Relaxed structures: In3GaTe2Se2

Biaxial strain was applied to In3GaTe2Se2 in the (0001) plane. Positive strain is tensile. The atoms and the rest of the lattice relaxed, so that the only stress is the imposed one.

In3GaTe2Se2 (P3m1), relaxed in PBE+D3(BJ):
{"group": "P3m1", "cell": {"a": 4.115, "c": 16.894}, "sites": [["Ga", "1b", "1/3", "2/3", 0.3433], ["In", "1b", "1/3", "2/3", 0.1879], ["In", "1c", "2/3", "1/3", 0.6551], ["In", "1c", "2/3", "1/3", 0.8201], ["Se", "1b", "1/3", "2/3", 0.5818], ["Se", "1c", "2/3", "1/3", 0.4035], ["Te", "1b", "1/3", "2/3", 0.9097], ["Te", "1c", "2/3", "1/3", 0.0986]]}

In3GaTe2Se2 (P3m1), -1.2% biaxial strain in the (0001) plane, relaxed in PBE+D3(BJ):
{"group": "P3m1", "cell": {"a": 4.066, "c": 17.032}, "sites": [["Ga", "1b", "1/3", "2/3", 0.3422], ["In", "1b", "1/3", "2/3", 0.1883], ["In", "1c", "2/3", "1/3", 0.6562], ["In", "1c", "2/3", "1/3", 0.8197], ["Se", "1b", "1/3", "2/3", 0.5818], ["Se", "1c", "2/3", "1/3", 0.4035], ["Te", "1b", "1/3", "2/3", 0.9102], ["Te", "1c", "2/3", "1/3", 0.0981]]}

In3GaTe2Se2 (P3m1), -2.4% biaxial strain in the (0001) plane, relaxed in PBE+D3(BJ):
{"group": "P3m1", "cell": {"a": 4.016, "c": 17.16}, "sites": [["Ga", "1b", "1/3", "2/3", 0.3413], ["In", "1b", "1/3", "2/3", 0.1887], ["In", "1c", "2/3", "1/3", 0.6572], ["In", "1c", "2/3", "1/3", 0.8193], ["Se", "1b", "1/3", "2/3", 0.5817], ["Se", "1c", "2/3", "1/3", 0.4037], ["Te", "1b", "1/3", "2/3", 0.9107], ["Te", "1c", "2/3", "1/3", 0.0975]]}

In3GaTe2Se2 (P3m1), -3.6% biaxial strain in the (0001) plane, relaxed in PBE+D3(BJ):
{"group": "P3m1", "cell": {"a": 3.967, "c": 17.274}, "sites": [["Ga", "1b", "1/3", "2/3", 0.3404], ["In", "1b", "1/3", "2/3", 0.189], ["In", "1c", "2/3", "1/3", 0.6582], ["In", "1c", "2/3", "1/3", 0.819], ["Se", "1b", "1/3", "2/3", 0.5815], ["Se", "1c", "2/3", "1/3", 0.4038], ["Te", "1b", "1/3", "2/3", 0.9113], ["Te", "1c", "2/3", "1/3", 0.0968]]}

In3GaTe2Se2 (P3m1), -3.6% biaxial strain in the (0001) plane, other dimensions held, relaxed in PBE+D3(BJ):
{"group": "P3m1", "cell": {"a": 3.967, "c": 16.894}, "sites": [["Ga", "1b", "1/3", "2/3", 0.3425], ["In", "1b", "1/3", "2/3", 0.1885], ["In", "1c", "2/3", "1/3", 0.6562], ["In", "1c", "2/3", "1/3", 0.8197], ["Se", "1b", "1/3", "2/3", 0.5784], ["Se", "1c", "2/3", "1/3", 0.4065], ["Te", "1b", "1/3", "2/3", 0.9135], ["Te", "1c", "2/3", "1/3", 0.0947]]}
